Relaxed structures: ScIn2AlN4

In ScIn2AlN4, every In atom was replaced by Ga or Y. Each began in the structure of ScIn2AlN4, and the atoms and the lattice relaxed within its symmetry.

ScIn2AlN4 (I-4), relaxed in PBEsol (Quantum ESPRESSO):
{"group": "I-4", "cell": {"a": 4.777, "c": 9.602}, "sites": [["Al", "2a", 0, 0, 0], ["In", "2b", 0, 0, 0.5], ["In", "2d", 0, 0.5, 0.75], ["N", "8g", 0.2201, 0.2334, 0.1182], ["Sc", "2c", 0, 0.5, 0.25]]}

ScIn2AlN4 (I-4), relaxed in LDA (VASP):
{"group": "I-4", "cell": {"a": 4.745, "c": 9.546}, "sites": [["Al", "2a", 0, 0, 0], ["In", "2b", 0, 0, 0.5], ["In", "2d", 0, 0.5, 0.75], ["N", "8g", 0.2201, 0.2331, 0.1181], ["Sc", "2c", 0, 0.5, 0.25]]}

ScGa2AlN4 (I-4), relaxed in r2SCAN (VASP):
{"group": "I-4", "cell": {"a": 4.563, "c": 9.143}, "sites": [["Al", "2a", 0, 0, 0], ["Ga", "2b", 0, 0, 0.5], ["Ga", "2d", 0, 0.5, 0.75], ["N", "8g", 0.2313, 0.7454, 0.8826], ["Sc", "2c", 0, 0.5, 0.25]]}

ScY2AlN4 (I-4), relaxed in LDA (VASP):
{"group": "I-4", "cell": {"a": 4.935, "c": 9.523}, "sites": [["Al", "2a", 0, 0, 0], ["N", "8g", 0.21, 0.2358, 0.1191], ["Sc", "2c", 0, 0.5, 0.25], ["Y", "2b", 0, 0, 0.5], ["Y", "2d", 0, 0.5, 0.75]]}

ScGa2AlN4 (I-4), held on the lattice of ScIn2AlN4, relaxed in PBEsol (Quantum ESPRESSO):
{"group": "I-4", "cell": {"a": 4.777, "c": 9.602}, "sites": [["Al", "2a", 0, 0, 0], ["Ga", "2b", 0, 0, 0.5], ["Ga", "2d", 0, 0.5, 0.75], ["N", "8g", 0.2344, 0.7479, 0.881], ["Sc", "2c", 0, 0.5, 0.25]]}

ScGa2AlN4 (I-4), held on the lattice of ScIn2AlN4, relaxed in r2SCAN (VASP):
{"group": "I-4", "cell": {"a": 4.802, "c": 9.621}, "sites": [["Al", "2a", 0, 0, 0], ["Ga", "2b", 0, 0, 0.5], ["Ga", "2d", 0, 0.5, 0.75], ["N", "8g", 0.2323, 0.7478, 0.8817], ["Sc", "2c", 0, 0.5, 0.25]]}
